Relaxed structures: AgNCO

In AgNCO, one O atom in 8 was replaced by P or As. All runs used one cell of 32 atoms, in which the atoms and the lattice relaxed.

P substituting for O in AgNCO (P21/m), 1 in 8, spin-polarized, relaxed in r2SCAN+D3(BJ):
32
Lattice="5.7014 -5.4002 0 1.8964 5.3947 5.8703 -1.8964 -5.3947 5.8703" pbc="T T T"
C 5.431 -3.829 1.468
N 1.897 -2.601 1.468
P 1.915 -0.938 1.468
Ag 1.92 -5.374 2.902
Ag 0.014 -0.05 2.961
Ag 3.817 -0.037 2.962
C 1.983 -7.004 4.297
O -0.006 -4.026 4.388
O 3.809 -4.017 4.394
N -0.04 -2.794 4.442
O 1.89 1.368 4.417
N 1.856 2.601 4.364
N 3.843 -2.783 4.456
C -0.079 -1.62 4.493
C 3.88 -1.609 4.508
Ag 1.92 -5.431 5.843
Ag 1.91 5.345 5.844
Ag 5.649 -5.419 5.901
Ag 3.817 0.021 5.903
N 3.653 -8.053 7.338
O 3.744 -6.824 7.338
C 2.169 -3.793 7.338
C 5.715 -3.825 7.338
N 2.031 -2.624 7.338
N 5.722 -2.649 7.338
O 1.921 -1.396 7.338
O 5.728 -1.419 7.338
C 3.789 1.607 7.338
Ag 5.649 -5.419 8.775
N 3.843 -2.783 10.22
C -0.079 -1.62 10.183
O 3.809 -4.017 10.281

P substituting for O in AgNCO (P21/m), 1 in 8, spin-polarized, relaxed in rVV10 (doubtful: it relaxed to a cell whose proportions differ from the given one's by over 8%):
32
Lattice="5.768 -5.4608 0 1.9105 5.4467 5.9979 -1.9105 -5.4467 5.9979" pbc="T T T"
C 5.512 -3.894 1.499
N 1.925 -2.643 1.499
P 1.943 -0.955 1.499
Ag 0.005 -0.05 3.031
Ag 3.878 -0.037 3.035
C 2.006 -7.057 4.384
O 0.002 -4.054 4.487
O 3.853 -4.044 4.486
N -0.034 -2.805 4.542
O 1.913 1.392 4.509
N 1.877 2.641 4.455
N 3.883 -2.794 4.557
C -0.075 -1.621 4.591
C 3.916 -1.61 4.613
Ag 1.968 -5.483 5.962
Ag 5.714 -5.484 6.029
Ag 3.846 0.017 6.036
Ag 1.916 5.397 5.966
N 3.706 -8.158 7.497
O 3.785 -6.911 7.497
C 2.191 -3.851 7.497
C 5.772 -3.892 7.497
N 2.049 -2.672 7.497
N 5.783 -2.706 7.497
O 5.792 -1.46 7.497
O 1.933 -1.428 7.497
C 3.828 1.608 7.497
Ag 5.714 -5.484 8.966
Ag 3.846 0.017 8.959
N 3.883 -2.794 10.438
C -0.075 -1.621 10.404
O 3.853 -4.044 10.509

P substituting for O in AgNCO (P21/m), 1 in 8, spin-polarized, relaxed in r2SCAN+D4:
32
Lattice="5.7545 -5.381 0 1.9135 5.375 5.8641 -1.9135 -5.375 5.8641" pbc="T T T"
C 5.488 -3.802 1.466
N 1.915 -2.588 1.466
P 1.932 -0.926 1.466
Ag 0.017 -0.046 2.955
Ag 3.849 -0.039 2.958
C 1.998 -6.99 4.297
O -0.005 -4.024 4.38
O 3.844 -4.023 4.389
N -0.038 -2.791 4.434
N 3.876 -2.789 4.448
O 1.908 1.351 4.416
N 1.875 2.584 4.362
C -0.077 -1.617 4.486
C 3.912 -1.615 4.499
Ag 1.936 -5.414 5.839
Ag 1.931 5.329 5.841
Ag 5.702 -5.396 5.894
Ag 3.851 0.015 5.894
N 3.689 -8.006 7.33
O 3.776 -6.776 7.33
C 2.186 -3.773 7.33
C 5.767 -3.801 7.33
N 2.048 -2.603 7.33
N 5.775 -2.625 7.33
O 1.939 -1.375 7.33
O 5.782 -1.395 7.33
C 3.825 1.6 7.33
Ag 5.702 -5.396 8.766
Ag 3.851 0.015 8.766
N 3.876 -2.789 10.212
C -0.077 -1.617 10.174
O 3.844 -4.023 10.271

As substituting for O in AgNCO (P21/m), 1 in 8, spin-polarized, relaxed in r2SCAN+D3(BJ):
32
Lattice="5.77 -5.4035 0 1.9191 5.3982 5.8919 -1.9191 -5.3982 5.8919" pbc="T T T"
C 5.415 -3.843 1.473
N 1.906 -2.618 1.473
As 1.957 -0.772 1.473
Ag 5.658 -5.436 2.996
C 2.04 -6.999 4.308
O 0.011 -4.034 4.365
O 3.837 -4.005 4.384
N -0.044 -2.805 4.427
N 1.875 2.593 4.411
N 3.897 -2.772 4.464
C -0.105 -1.632 4.494
C 3.96 -1.601 4.529
O 1.93 1.364 4.473
Ag 2.089 -5.401 5.833
Ag 7.577 -0.037 5.842
Ag 5.734 -5.454 5.921
Ag 3.821 0.009 5.938
N 3.664 -8.075 7.365
O 3.807 -6.85 7.365
C 5.792 -3.867 7.365
C 2.287 -3.792 7.365
N 5.784 -2.691 7.365
N 2.098 -2.628 7.365
O 5.773 -1.463 7.365
O 1.935 -1.405 7.365
C 3.806 1.605 7.365
Ag 5.734 -5.454 8.808
Ag 3.821 0.009 8.792
Ag 2.089 -5.401 8.897
C -0.105 -1.632 10.236
O 3.837 -4.005 10.346
N 3.897 -2.772 10.266

As substituting for O in AgNCO (P21/m), 1 in 8, spin-polarized, relaxed in rVV10 (doubtful: it relaxed to a cell whose proportions differ from the given one's by over 8%):
32
Lattice="5.7985 -5.467 0 1.928 5.4611 6.0386 -1.928 -5.4611 6.0386" pbc="T T T"
C 5.466 -3.906 1.51
N 1.914 -2.681 1.51
As 1.982 -0.783 1.51
Ag 5.688 -5.487 3.08
C 2.044 -7.063 4.405
O 0.014 -4.055 4.479
O 3.85 -4.032 4.48
N -0.04 -2.809 4.541
N 1.888 2.652 4.517
N 3.911 -2.783 4.577
C -0.099 -1.625 4.605
O 1.942 1.406 4.579
C 3.972 -1.602 4.653
Ag 2.119 -5.456 5.957
Ag 7.616 -0.026 5.978
Ag 5.758 -5.522 6.071
Ag 3.828 -0.005 6.096
N 3.69 -8.188 7.548
O 3.818 -6.945 7.548
C 2.286 -3.865 7.548
C 5.813 -3.94 7.548
N 5.818 -2.753 7.548
N 2.095 -2.691 7.548
O 1.929 -1.451 7.548
O 5.817 -1.508 7.548
C 3.816 1.598 7.548
Ag 5.758 -5.522 9.026
Ag 3.828 -0.005 9.001
Ag 2.119 -5.456 9.139
N 3.911 -2.783 10.52
C -0.099 -1.625 10.491
O 3.85 -4.032 10.617

As substituting for O in AgNCO (P21/m), 1 in 8, spin-polarized, relaxed in r2SCAN+D4:
32
Lattice="5.8184 -5.3854 0 1.9343 5.3792 5.8873 -1.9343 -5.3792 5.8873" pbc="T T T"
C 5.465 -3.817 1.472
N 1.922 -2.605 1.472
As 1.971 -0.759 1.472
Ag 5.704 -5.414 2.99
C 2.055 -6.986 4.309
O 0.013 -4.031 4.353
O 3.868 -4.012 4.382
N -0.043 -2.801 4.417
N 1.892 2.578 4.413
N 3.928 -2.778 4.458
C -0.104 -1.628 4.487
C 3.989 -1.606 4.521
O 1.947 1.348 4.477
Ag 2.107 -5.386 5.831
Ag 7.638 -0.035 5.841
Ag 5.787 -5.434 5.916
Ag 3.849 0.004 5.93
N 3.699 -8.03 7.359
O 3.842 -6.805 7.359
C 2.305 -3.773 7.359
C 5.839 -3.846 7.359
N 5.832 -2.67 7.359
N 2.115 -2.61 7.359
O 1.953 -1.386 7.359
O 5.819 -1.441 7.359
C 3.839 1.599 7.359
Ag 5.787 -5.434 8.802
Ag 3.849 0.004 8.788
Ag 2.107 -5.386 8.887
C -0.104 -1.628 10.231
O 3.868 -4.012 10.337
N 3.928 -2.778 10.261
